Magnetic moments of Ba3DyCrS6 (R-3c)

The starting structure is that of Ba3SmInS6 (R-3c), with Sm replaced by Dy, and In replaced by Cr.

VASP relaxed the atoms and the lattice in PBE, with PBE PAW potentials (S, Cr_pv, Ba_sv_GW, Dy_3), a 520 eV cutoff, Gaussian smearing of 0.05 eV and 3×3×3 k-points along the computed cell's own vectors. The spins are collinear and spin–orbit coupling is left out, so no moment has an orbital part. An atom's moment is the part within a sphere round it, so the atoms' moments needn't add up to the cell's. In a test, such moments on V to Ni lay typically 0.2 to 0.4 μB from measured ordered moments. In a test, a search of spin orders like the one below ended with antiparallel spins for three in four known antiferromagnets, and with parallel ones for seven in eight ferromagnets.

Computing times, on virtual CPUs of a shared Intel Xeon server
Method | k-points | Work | Runs | Total CPU time
PBE (VASP) | 3×3×3 | 1 cell of 22 atoms, relaxed | 4 | 92 min
A total includes any relaxation, mostly from another method's geometry, and further runs for band edges, spin states, other properties or references, whose cells and meshes can differ.

The 4f electrons of Dy are frozen in the core, as in Dy³⁺, so no computed moment includes theirs. By Hund's rules the free ion has 10 μB, from spin and orbit together, and a crystal's field can lower that. The PBE formation energy is against the pure elements, each relaxed by the same method. It includes the fitted corrections of Wang et al. (2021) that the Materials Project uses: −0.503 eV for each S. In a test on known compounds, such values lay typically 0.05 eV per atom from measured enthalpies, and over 0.18 in one case of ten. It doesn't show whether the crystal is stable against other compounds.

Property | Method and value
Net spin moment of the 22-atom cell, without the 4f electrons of Dy | PBE gives 0.00 μB
Formation energy | PBE gives −2.128 eV/atom
Volume | PBE gives 25.65 Å³ per atom

In PBE the state given has antiparallel spins that cancel, and a gap at the computed k-points. Its spins started with sizes of 4 μB on Cr. The crystal was first relaxed from a start with parallel spins, and one other pattern of signs was then tried at that geometry. That lay 10 meV per atom of Cr below the first state, so it was relaxed in its turn and is the one given. The first had parallel spins, with a net moment of 6.00 μB for this cell. So small a difference leaves the true order open. The relaxation kept the symmetry of the atoms and their starting spins. Any distortions of under 0.02 Å were then averaged out.

The crystal is trigonal (R-3c). Its 22-atom cell in POSCAR format:
Ba3DyCrS6
1.0
6.0069 3.4681 4.5143
-6.0069 3.4681 4.5143
0 -6.9361 4.5143
S Cr Ba Dy
12 2 6 2
Direct
0.5406 0.4127 0.2152
0.2152 0.5406 0.4127
0.4127 0.2152 0.5406
0.0406 0.7152 0.9127
0.9127 0.0406 0.7152
0.7152 0.9127 0.0406
0.4594 0.5873 0.7848
0.7848 0.4594 0.5873
0.5873 0.7848 0.4594
0.9594 0.2848 0.0873
0.0873 0.9594 0.2848
0.2848 0.0873 0.9594
0.5 0.5 0.5
0 0 0
0.6248 0.25 0.8752
0.8752 0.6248 0.25
0.25 0.8752 0.6248
0.1248 0.3752 0.75
0.75 0.1248 0.3752
0.3752 0.75 0.1248
0.25 0.25 0.25
0.75 0.75 0.75

Spin moments in μB, without the 4f electrons of Dy, in the same order of atoms:
PBE: −0.02 −0.02 −0.02 0.02 0.02 0.02 −0.02 −0.02 −0.02 0.02 0.02 0.02 2.81 −2.81 0.00 0.00 0.00 0.00 0.00 0.00 0.00 0.00